Relaxed structures: Gd2O3

Biaxial strain was applied to Gd2O3 in the (001) plane. Positive strain is tensile. The atoms and the rest of the lattice relaxed, so that the only stress is the imposed one.

Gd2O3 (C2/m), -1.2% biaxial strain in the (001) plane, spin-polarized, relaxed in PBEsol (VASP):
{"group": "C2/m", "cell": {"a": 13.833, "b": 3.5, "c": 8.747, "beta": 99.46}, "sites": [["Gd", "4i", 0.0339, 0, 0.8127], ["Gd", "4i", 0.1348, 0.5, 0.4867], ["Gd", "4i", 0.19, 0.5, 0.1384], ["O", "2b", 0, 0.5, 0], ["O", "4i", 0.0269, 0.5, 0.6552], ["O", "4i", 0.129, 0, 0.2839], ["O", "4i", 0.1748, 0, 0.9715], ["O", "4i", 0.204, 0, 0.6253]]}

Gd2O3 (C2/m), -2.4% biaxial strain in the (001) plane, spin-polarized, relaxed in PBEsol (VASP):
{"group": "C2/m", "cell": {"a": 13.665, "b": 3.458, "c": 8.805, "beta": 98.85}, "sites": [["Gd", "4i", 0.035, 0, 0.8123], ["Gd", "4i", 0.1347, 0.5, 0.4854], ["Gd", "4i", 0.1897, 0.5, 0.1388], ["O", "2b", 0, 0.5, 0], ["O", "4i", 0.0264, 0.5, 0.6542], ["O", "4i", 0.1294, 0, 0.2837], ["O", "4i", 0.1744, 0, 0.9716], ["O", "4i", 0.2034, 0, 0.6261]]}

Gd2O3 (C2/m), -3.6% biaxial strain in the (001) plane, spin-polarized, relaxed in PBEsol (VASP):
{"group": "C2/m", "cell": {"a": 13.498, "b": 3.415, "c": 8.861, "beta": 98.21}, "sites": [["Gd", "4i", 0.0362, 0, 0.8116], ["Gd", "4i", 0.1346, 0.5, 0.4841], ["Gd", "4i", 0.1892, 0.5, 0.1391], ["O", "2b", 0, 0.5, 0], ["O", "4i", 0.0259, 0.5, 0.6531], ["O", "4i", 0.1296, 0, 0.2837], ["O", "4i", 0.1741, 0, 0.9716], ["O", "4i", 0.2027, 0, 0.627]]}

Gd2O3 (C2/m), -3.6% biaxial strain in the (001) plane, other dimensions held, spin-polarized, relaxed in PBEsol (VASP):
{"group": "C2/m", "cell": {"a": 13.497, "b": 3.415, "c": 8.685, "beta": 99.7}, "sites": [["Gd", "4i", 0.0354, 0, 0.8118], ["Gd", "4i", 0.1347, 0.5, 0.4863], ["Gd", "4i", 0.1892, 0.5, 0.1393], ["O", "2b", 0, 0.5, 0], ["O", "4i", 0.0259, 0.5, 0.6531], ["O", "4i", 0.1306, 0, 0.2872], ["O", "4i", 0.1751, 0, 0.9727], ["O", "4i", 0.2012, 0, 0.6308]]}
